Relaxed structures: Ca3Mg7In4

One point defect at a time was put into Ca3Mg7In4: Ca-on-Mg antisite (next to 2 Ca, 3 In and 5 Mg); H interstitial. The perfect cell has 28 atoms. Its lattice was held, and the atoms relaxed.

A neutral Ca-on-Mg antisite (next to 2 Ca, 3 In and 5 Mg) in Ca3Mg7In4 (P-1), 28-atom cell, relaxed in r2SCAN:
28
Lattice="8.6365 2.3925 -0.0067 -2.2016 -2.391 -8.8265 0.0039 9.5566 0.0012" pbc="T T T"
Mg 0.736 -0.067 -8.713
Mg 0.838 4.824 -8.706
In 3.39 0 -7.322
In 3.435 4.777 -7.244
In -1.224 -0.014 -6.579
In -1.1 4.792 -6.585
Ca 1.099 2.364 -6.483
Ca 1.159 7.174 -6.243
Mg 4.669 7.18 -6.077
Mg 4.504 2.379 -5.883
Mg 6.499 4.79 -5.148
Mg 6.47 9.55 -5.112
Mg 3.325 4.964 -4.353
Mg 3.25 9.382 -4.417
Mg -0.164 -0.082 -3.8
Mg -0.182 4.87 -3.802
Ca 1.812 2.412 -2.934
Mg 1.79 7.149 -2.671
Ca 5.313 2.392 -2.473
Ca 5.285 7.177 -2.509
In 7.454 4.793 -2.358
In 7.527 9.556 -2.312
In 3.125 9.54 -1.502
In 3.145 4.787 -1.398
Ca 0.009 9.514 -0.051
Mg 5.718 9.527 -0.075
Ca 0.014 4.825 -0.037
Mg 5.817 4.813 -0.03

A neutral Ca-on-Mg antisite (next to 2 Ca, 3 In and 5 Mg) in Ca3Mg7In4 (P-1), 28-atom cell, relaxed in PBEsol:
28
Lattice="8.5341 2.3796 -0.0686 -2.1125 -2.3769 -8.7713 0.0042 9.5035 0.0001" pbc="T T T"
Mg 3.692 2.411 -8.815
Mg 0.761 -0.072 -8.689
Mg 0.878 4.804 -8.681
In 3.414 0 -7.311
In 3.453 4.753 -7.227
In -1.195 -0.012 -6.579
In -1.047 4.766 -6.579
Ca 1.134 2.346 -6.495
Ca 1.19 7.137 -6.247
Mg 4.651 7.139 -6.034
Mg 4.474 2.37 -5.824
Mg 6.469 4.765 -5.178
Mg 6.425 9.5 -5.144
Mg 3.226 9.336 -4.421
Mg 3.317 4.931 -4.345
Mg -0.142 -0.078 -3.799
Mg -0.16 4.843 -3.798
Ca 1.806 2.404 -2.962
Mg 1.786 7.105 -2.698
Ca 5.266 2.378 -2.46
Ca 5.239 7.139 -2.504
In 7.384 4.766 -2.383
In 7.45 9.504 -2.348
In 3.1 9.489 -1.531
In 3.137 4.757 -1.409
Ca 0.024 4.803 -0.055
Ca 0.019 9.456 -0.068
Mg 5.68 9.472 -0.105

A neutral H interstitial in Ca3Mg7In4 (P-1), 28-atom cell, relaxed in r2SCAN:
29
Lattice="8.6365 2.3925 -0.0067 -2.2016 -2.391 -8.8265 0.0039 9.5566 0.0012" pbc="T T T"
Ca -2.166 -2.269 -8.819
Mg 0.69 0.024 -8.688
Mg 0.723 4.75 -8.7
In 3.372 0.006 -7.311
In 3.385 4.777 -7.31
In -1.165 4.782 -6.501
In -1.121 -0.004 -6.425
Ca 1.137 7.161 -6.271
Ca 1.123 2.394 -6.194
Mg 4.601 2.384 -6.056
Mg 4.571 7.178 -6.004
Mg 6.42 4.783 -5.143
Mg 6.468 9.555 -5.07
Mg 3.22 0.021 -4.378
Mg 3.248 4.759 -4.395
Mg -0.019 -0.014 -3.713
Mg -0.01 4.791 -3.74
Mg 1.883 7.183 -2.774
Mg 1.814 2.375 -2.684
Ca 5.296 2.372 -2.529
Ca 5.318 7.189 -2.525
In 7.533 4.778 -2.307
In 7.613 9.557 -2.304
In 3.048 4.785 -1.518
In 3.116 9.55 -1.445
H 0.432 2.386 -0.966
Mg 5.614 4.786 -0.092
Mg 5.774 9.557 -0.077
Ca 0.023 4.658 -0.018

A neutral H interstitial in Ca3Mg7In4 (P-1), 28-atom cell, relaxed in PBEsol:
29
Lattice="8.5341 2.3796 -0.0686 -2.1125 -2.3769 -8.7713 0.0042 9.5035 0.0001" pbc="T T T"
Ca -2.081 -2.246 -8.768
Mg 0.69 0.026 -8.676
Mg 0.725 4.724 -8.687
In 3.366 0.005 -7.303
In 3.379 4.753 -7.304
In -1.139 4.759 -6.501
In -1.067 -0.004 -6.406
Ca 1.159 7.116 -6.296
Ca 1.148 2.387 -6.222
Mg 4.582 2.37 -6.027
Mg 4.531 7.14 -5.945
Mg 6.391 4.759 -5.146
Mg 6.436 9.502 -5.075
Mg 3.214 0.032 -4.384
Mg 3.238 4.721 -4.402
Mg 0.006 -0.01 -3.697
Mg 0.008 4.759 -3.739
Mg 1.905 7.142 -2.843
Mg 1.822 2.363 -2.744
Ca 5.253 2.355 -2.521
Ca 5.279 7.155 -2.511
In 7.461 4.753 -2.334
In 7.57 9.501 -2.316
In 3.022 4.759 -1.537
In 3.101 9.497 -1.463
H 0.502 2.376 -0.917
Mg 5.582 4.757 -0.126
Mg 5.76 9.505 -0.1
Ca 0.015 4.625 -0.015
